Tl2HfBr5I (I4mm)

The starting structure is a calculated one from the Alexandria database (agm005167774).

Structure relaxed by r2SCAN+rVV10 in the program VASP. Also run on that structure: the hybrid HSE06 (VASP). Relaxed separately: rev-vdW-DF2 (VASP).

Computing times, on virtual CPUs of a shared Intel Xeon server
Method | k-points | One run
r2SCAN+rVV10 (VASP) | 5×5×5 | not given
rev-vdW-DF2 (VASP) | 5×5×5 | not given
SCAN (GPAW) | 5×5×5 | 18 min on 8 CPUs
TASK (GPAW) | 5×5×5 | 4 min on 4 CPUs
M11 (VASP) | 3×3×3 | not given
HSE06 (VASP) | 3×3×3 | not given
One run is the wall time to compute the 9-atom cell from scratch, at fixed geometry with those k-points, plus any analysis of its bands, orbitals and charges, which differs between methods.

A machine-learned potential finds that this structure, once disturbed, distorts and gains at least 8 meV per atom. Spin-orbit coupling is left out of the properties listed below, though the crystal holds I and Tl. The formation energy's elemental references include the Br2 molecule and the I2 molecule. Optical values are for the mean permittivity over polarisations, from direct transitions, broadened by 0.1 eV or more, and lack excitons, local fields and phonons. They have a k-mesh of their own (8×8×8), which can leave them a few per cent off. For HSE06 they come from the transitions of r2SCAN+rVV10, all moved by the difference between the direct gaps, which can jump by a few tenths of an eV where that gap changes its k-point or its bands. The onset of absorption is not the band gap. In tests on known crystals, it was typically 23% too low in PBEsol and 8% too low in r2SCAN, but 9% too high with the hybrid HSE06. In tests on transparent crystals, the index at 589 nm was typically 11% too high in PBEsol and 6% too high in r2SCAN, and 3 or 4% off with the hybrid HSE06.

The crystal is tetragonal (I4mm). Its primitive cell in fractional coordinates:
a, b, c = 7.583, 7.583, 7.583 Å; α, β, γ = 121.99°, 121.99°, 86.58°
Br 0.9467 0.9467 0
Br 0.437 0.437 0.4968
Br 0.437 0.9402 0
Br 0.9402 0.9402 0.5032
Br 0.9402 0.437 0
I 0.4413 0.4413 0
Hf 0.1823 0.1823 0
Tl 0.4689 0.9689 0.5
Tl 0.9689 0.4689 0.5

Property | r2SCAN+rVV10 | HSE06 | rev-vdW-DF2
Band gap (eV) | 2.88 | 3.50 | 2.46
Formation energy (eV/atom) | −1.494 | n/a | −1.374
Volume per atom (Å³) | 33.16 | n/a | 33.39
Onset of strong absorption (10 per μm), in eV | 3.27 | 3.89 | 2.83
Reflectance at 589 nm (%) | 16.6 | 14.6 | 19.9
Refractive index at 589 nm | 2.37 | 2.24 | 2.61

In r2SCAN+rVV10 the gap is indirect; the valence edge is mainly I p and Br p; the conduction edge is mainly Hf d. M11 typically makes a semiconductor's gap 4.2 eV too wide. The hybrid M11 in the program VASP disagrees on the band gap, giving 8.50 eV.